Relaxed structures: NbWS3Se

The amount of As in NbWS3Se was varied, by putting it in place of one Se atom in cells of 54 and 24 atoms. In each cell the atoms and the lattice relaxed.

As substituting for Se in NbWS3Se (P3m1), 11.1% As, relaxed in PBE+D3(BJ):
{"group": "R3m", "cell": {"a": 9.788, "c": 36.235}, "sites": [["As", "3a", 0, 0, 0.871], ["Nb", "3a", 0, 0, 0.0828], ["Nb", "3a", 0, 0, 0.4161], ["Nb", "3a", 0, 0, 0.7489], ["Nb", "18c", 0.0011, 0.3342, 0.4161], ["S", "3a", 0, 0, 0.2941], ["S", "3a", 0, 0, 0.6274], ["S", "3a", 0, 0, 0.9609], ["S", "9b", 0.2205, 0.1103, 0.793], ["S", "9b", 0.2221, 0.4441, 0.0393], ["S", "9b", 0.2221, 0.4441, 0.1262], ["S", "9b", 0.2221, 0.4442, 0.3722], ["S", "9b", 0.2221, 0.1111, 0.0392], ["S", "9b", 0.2222, 0.4443, 0.793], ["S", "18c", 0.0008, 0.3339, 0.9607], ["Se", "3a", 0, 0, 0.2053], ["Se", "3a", 0, 0, 0.5389], ["Se", "18c", 0.0008, 0.3341, 0.5388], ["W", "9b", 0.2211, 0.1105, 0.9191], ["W", "9b", 0.2216, 0.1108, 0.2524], ["W", "9b", 0.222, 0.444, 0.2525]]}

As substituting for Se in NbWS3Se (P3m1), 25% As, relaxed in PBE+D3(BJ):
{"group": "P3m1", "cell": {"a": 6.525, "c": 12.035}, "sites": [["As", "1a", 0, 0, 0.389], ["Nb", "1a", 0, 0, 0.753], ["Nb", "3d", 0.5006, 0.0011, 0.751], ["S", "1a", 0, 0, 0.1165], ["S", "1b", "1/3", "2/3", 0.6206], ["S", "1b", "1/3", "2/3", 0.882], ["S", "3d", 0.0009, 0.5004, 0.1178], ["S", "3d", 0.3308, 0.1654, 0.6202], ["S", "3d", 0.3342, 0.1671, 0.8831], ["Se", "3d", 0.5003, 0.0005, 0.3839], ["W", "1b", "1/3", "2/3", 0.2427], ["W", "3d", 0.3298, 0.1649, 0.2427]]}
